Relaxed structures: TlAlPAs

In TlAlPAs, one P atom in 8 was replaced by Si, S or Se. All runs used one cell of 32 atoms, in which the atoms and the lattice relaxed.

Si substituting for P in TlAlPAs (Pmm2), 1 in 8, relaxed in PBE (VASP):
{"group": "Fmm2", "cell": {"a": 16.555, "b": 16.743, "c": 11.953}, "sites": [["Al", "8d", 0.1237, 0, 0.6199], ["Al", "8d", 0.1312, 0, 0.1231], ["Al", "16e", 0.1242, 0.2496, 0.6194], ["As", "16e", 0.1229, 0.1252, 0.734], ["As", "16e", 0.1266, 0.1259, 0.2352], ["P", "4a", 0, 0, 0.5128], ["P", "8b", 0.25, 0.25, 0.0152], ["P", "8c", 0, 0.2498, 0.5118], ["P", "8d", 0.2473, 0, 0.5125], ["Si", "4a", 0, 0, 0.0241], ["Tl", "8c", 0, 0.1187, 0.8849], ["Tl", "8c", 0, 0.1249, 0.378], ["Tl", "16e", 0.2479, 0.1261, 0.8795]]}

S substituting for P in TlAlPAs (Pmm2), 1 in 8, relaxed in PBE (VASP):
{"group": "Fmm2", "cell": {"a": 16.497, "b": 16.816, "c": 12.012}, "sites": [["Al", "8d", 0.1235, 0, 0.1239], ["Al", "8d", 0.1259, 0, 0.6198], ["Al", "16e", 0.1261, 0.2495, 0.1212], ["As", "16e", 0.1244, 0.125, 0.2346], ["As", "16e", 0.1283, 0.1247, 0.7321], ["P", "4a", 0, 0, 0.5155], ["P", "8b", 0.25, 0.25, 0.0138], ["P", "8c", 0, 0.2493, 0.5178], ["P", "8d", 0.2478, 0, 0.0155], ["S", "4a", 0, 0, 0.0184], ["Tl", "8c", 0, 0.1246, 0.3817], ["Tl", "8c", 0, 0.1346, 0.8712], ["Tl", "16e", 0.2489, 0.1244, 0.3817]]}

Se substituting for P in TlAlPAs (Pmm2), 1 in 8, relaxed in PBE (VASP):
{"group": "Fmm2", "cell": {"a": 16.564, "b": 16.853, "c": 12.032}, "sites": [["Al", "8d", 0.1247, 0, 0.6205], ["Al", "8d", 0.1298, 0, 0.1271], ["Al", "16e", 0.1261, 0.2496, 0.1207], ["As", "16e", 0.125, 0.1255, 0.2353], ["As", "16e", 0.1284, 0.1251, 0.7321], ["P", "4a", 0, 0, 0.5158], ["P", "8b", 0.25, 0.25, 0.0145], ["P", "8c", 0, 0.2484, 0.5174], ["P", "8d", 0.2494, 0, 0.5151], ["Se", "4a", 0, 0, 0.014], ["Tl", "8c", 0, 0.1238, 0.3813], ["Tl", "8c", 0, 0.1373, 0.8688], ["Tl", "16e", 0.2492, 0.1251, 0.3821]]}
